Relaxed structures: InGaAlP3

In InGaAlP3, every Al atom was replaced by B, Sc or Y. Each began in the structure of InGaAlP3, and the atoms and the lattice relaxed within its symmetry.

InGaAlP3 (P63mc), relaxed in GAM (VASP):
{"group": "P6_3mc", "cell": {"a": 3.977, "c": 19.681}, "sites": [["Al", "2b", "1/3", "2/3", 0.0031], ["Ga", "2b", "1/3", "2/3", 0.6638], ["In", "2b", "1/3", "2/3", 0.3343], ["P", "2b", "1/3", "2/3", 0.1239], ["P", "2b", "1/3", "2/3", 0.4651], ["P", "2b", "1/3", "2/3", 0.7848]]}

InGaAlP3 (P63mc), relaxed in r2SCAN+rVV10 (our DFT code):
{"group": "P6_3mc", "cell": {"a": 3.943, "c": 19.554}, "sites": [["Al", "2b", "1/3", "2/3", 0.0031], ["Ga", "2b", "1/3", "2/3", 0.6637], ["In", "2b", "1/3", "2/3", 0.3346], ["P", "2b", "1/3", "2/3", 0.1247], ["P", "2b", "1/3", "2/3", 0.4649], ["P", "2b", "1/3", "2/3", 0.784]]}

InGaBP3 (P63mc), relaxed in PBEsol (our DFT code):
{"group": "P6_3mc", "cell": {"a": 3.702, "c": 18.91}, "sites": [["B", "2b", "1/3", "2/3", 0.007], ["Ga", "2b", "1/3", "2/3", 0.6583], ["In", "2b", "1/3", "2/3", 0.3421], ["P", "2b", "1/3", "2/3", 0.1117], ["P", "2b", "1/3", "2/3", 0.4754], ["P", "2b", "1/3", "2/3", 0.7804]]}

InGaBP3 (P63mc), relaxed in GAM (VASP):
{"group": "P6_3mc", "cell": {"a": 3.744, "c": 19.038}, "sites": [["B", "2b", "1/3", "2/3", 0.0076], ["Ga", "2b", "1/3", "2/3", 0.6583], ["In", "2b", "1/3", "2/3", 0.3408], ["P", "2b", "1/3", "2/3", 0.1117], ["P", "2b", "1/3", "2/3", 0.4752], ["P", "2b", "1/3", "2/3", 0.7814]]}

InGaBP3 (P63mc), relaxed in r2SCAN+rVV10 (our DFT code):
{"group": "P6_3mc", "cell": {"a": 3.713, "c": 18.943}, "sites": [["B", "2b", "1/3", "2/3", 0.0076], ["Ga", "2b", "1/3", "2/3", 0.6585], ["In", "2b", "1/3", "2/3", 0.3414], ["P", "2b", "1/3", "2/3", 0.1123], ["P", "2b", "1/3", "2/3", 0.4748], ["P", "2b", "1/3", "2/3", 0.7803]]}

InGaScP3 (P63mc), relaxed in PBEsol (our DFT code):
{"group": "P6_3mc", "cell": {"a": 4.043, "c": 20.102}, "sites": [["Ga", "2b", "1/3", "2/3", 0.6675], ["In", "2b", "1/3", "2/3", 0.3308], ["P", "2b", "1/3", "2/3", 0.1312], ["P", "2b", "1/3", "2/3", 0.4571], ["P", "2b", "1/3", "2/3", 0.7857], ["Sc", "2b", "1/3", "2/3", 0.0027]]}

InGaScP3 (P63mc), relaxed in GAM (VASP):
{"group": "P6_3mc", "cell": {"a": 4.094, "c": 20.26}, "sites": [["Ga", "2b", "1/3", "2/3", 0.6677], ["In", "2b", "1/3", "2/3", 0.331], ["P", "2b", "1/3", "2/3", 0.1302], ["P", "2b", "1/3", "2/3", 0.4579], ["P", "2b", "1/3", "2/3", 0.7865], ["Sc", "2b", "1/3", "2/3", 0.0017]]}

InGaScP3 (P63mc), relaxed in r2SCAN+rVV10 (our DFT code):
{"group": "P6_3mc", "cell": {"a": 4.051, "c": 20.17}, "sites": [["Ga", "2b", "1/3", "2/3", 0.6679], ["In", "2b", "1/3", "2/3", 0.3306], ["P", "2b", "1/3", "2/3", 0.1315], ["P", "2b", "1/3", "2/3", 0.4567], ["P", "2b", "1/3", "2/3", 0.7855], ["Sc", "2b", "1/3", "2/3", 0.0028]]}

InGaYP3 (P63mc), relaxed in PBEsol (our DFT code):
{"group": "P6_3mc", "cell": {"a": 4.103, "c": 20.764}, "sites": [["Ga", "2b", "1/3", "2/3", 0.6714], ["In", "2b", "1/3", "2/3", 0.3275], ["P", "2b", "1/3", "2/3", 0.1367], ["P", "2b", "1/3", "2/3", 0.4496], ["P", "2b", "1/3", "2/3", 0.7859], ["Y", "2b", "1/3", "2/3", 0.004]]}

InGaYP3 (P63mc), relaxed in GAM (VASP):
{"group": "P6_3mc", "cell": {"a": 4.164, "c": 20.873}, "sites": [["Ga", "2b", "1/3", "2/3", 0.6714], ["In", "2b", "1/3", "2/3", 0.328], ["P", "2b", "1/3", "2/3", 0.1353], ["P", "2b", "1/3", "2/3", 0.4511], ["P", "2b", "1/3", "2/3", 0.7868], ["Y", "2b", "1/3", "2/3", 0.0024]]}

InGaYP3 (P63mc), relaxed in r2SCAN+rVV10 (our DFT code):
{"group": "P6_3mc", "cell": {"a": 4.116, "c": 20.823}, "sites": [["Ga", "2b", "1/3", "2/3", 0.6718], ["In", "2b", "1/3", "2/3", 0.3273], ["P", "2b", "1/3", "2/3", 0.137], ["P", "2b", "1/3", "2/3", 0.4493], ["P", "2b", "1/3", "2/3", 0.7858], ["Y", "2b", "1/3", "2/3", 0.0038]]}

InGaScP3 (P63mc), held on the lattice of InGaAlP3, relaxed in r2SCAN (our DFT code):
{"group": "P6_3mc", "cell": {"a": 3.955, "c": 19.598}, "sites": [["Ga", "2b", "1/3", "2/3", 0.6669], ["In", "2b", "1/3", "2/3", 0.3307], ["P", "2b", "1/3", "2/3", 0.1321], ["P", "2b", "1/3", "2/3", 0.4569], ["P", "2b", "1/3", "2/3", 0.7851], ["Sc", "2b", "1/3", "2/3", 0.0034]]}

InGaScP3 (P63mc), held on the lattice of InGaAlP3, relaxed in PBEsol (our DFT code):
{"group": "P6_3mc", "cell": {"a": 3.944, "c": 19.522}, "sites": [["Ga", "2b", "1/3", "2/3", 0.6665], ["In", "2b", "1/3", "2/3", 0.3309], ["P", "2b", "1/3", "2/3", 0.1319], ["P", "2b", "1/3", "2/3", 0.4572], ["P", "2b", "1/3", "2/3", 0.7851], ["Sc", "2b", "1/3", "2/3", 0.0034]]}

InGaScP3 (P63mc), held on the lattice of InGaAlP3, relaxed in GAM (VASP):
{"group": "P6_3mc", "cell": {"a": 3.977, "c": 19.683}, "sites": [["Ga", "2b", "1/3", "2/3", 0.667], ["In", "2b", "1/3", "2/3", 0.3311], ["P", "2b", "1/3", "2/3", 0.1308], ["P", "2b", "1/3", "2/3", 0.4576], ["P", "2b", "1/3", "2/3", 0.7859], ["Sc", "2b", "1/3", "2/3", 0.0025]]}

InGaScP3 (P63mc), held on the lattice of InGaAlP3, relaxed in r2SCAN+rVV10 (our DFT code):
{"group": "P6_3mc", "cell": {"a": 3.943, "c": 19.554}, "sites": [["Ga", "2b", "1/3", "2/3", 0.6668], ["In", "2b", "1/3", "2/3", 0.3308], ["P", "2b", "1/3", "2/3", 0.1322], ["P", "2b", "1/3", "2/3", 0.4568], ["P", "2b", "1/3", "2/3", 0.785], ["Sc", "2b", "1/3", "2/3", 0.0035]]}
